Crystal record: Sc4Ag4Al3Ga (Imm2)

This crystal was modelled from ScAgGa (P-6m2) by replacing 75% of the Ga by Al in an ordered pattern.

Method
r2SCAN: meta-GGA DFT, gave the structure
HSE06: hybrid DFT, relaxed for itself
PBEsol: plane-wave DFT, relaxed for itself
MACE-MPA-0: machine-learned potential, relaxed for itself

Computing times, on virtual CPUs of a shared AMD EPYC server
Method | k-points | One run
r2SCAN | 8×8×8 | 2.4 min on 2 CPUs
PBEsol | 8×8×8 | 2.8 min on 1 CPU
r2SCAN+rVV10 | 8×8×8 | 84 s on 2 CPUs
HSE06 | 8×8×8 | 2 min on 16 CPUs
MACE-MPA-0 | n/a | under 1 s on 1 CPU
One run is the wall time to compute the 12-atom cell from scratch, at fixed geometry with those k-points, plus any analysis of its bands, orbitals and charges, which differs between methods.

HSE06 tends to make a metal's bands too wide and its moments too large, so a GGA is often nearer to measurement. The density of states is a broadened average over interpolated bands, and can be 20% or more from the value at the Fermi level itself.

Structure
The crystal is orthorhombic, Imm2 (No. 44), with a = 4.499 Å, b = 12.807 Å, c = 7.784 Å. Its sites are Sc 4d (0, 0.1244, 0.995), 4d (0, 0.3755, 0.005); Al 4d (0, 0.2444, 0.333), 2a (0, 0, 0.332); Ga 2b (0, 1/2, 0.335); Ag 4d (0, 0.2530, 0.667), 2a (0, 0, 0.665), 2b (1/2, 0, 0.169).

Stability
At 0 K, r2SCAN finds it unstable, with imaginary vibration at the zone centre (down to 73i cm⁻¹), though PBEsol finds no imaginary vibration at the zone centre.

Properties
Property | r2SCAN | HSE06 | PBEsol | MACE-MPA-0
Formation energy (eV/atom) | −0.425 | −0.427 | −0.432 | −0.399
Volume per atom (Å³) | 18.69 | 18.89 | 18.20 | 19.12
Bulk modulus (GPa) | n/a | n/a | 93 | n/a
Density of states within 0.4 eV of E_F (states/eV per atom) | 0.62 | 0.51 | 0.68 | n/a
Shear modulus (GPa) | n/a | n/a | 51 | n/a
Debye temperature from elasticity (K) | n/a | n/a | 374 | n/a

It has no band gap in r2SCAN, and the states at the Fermi level are mainly Sc d. It has none in HSE06 either.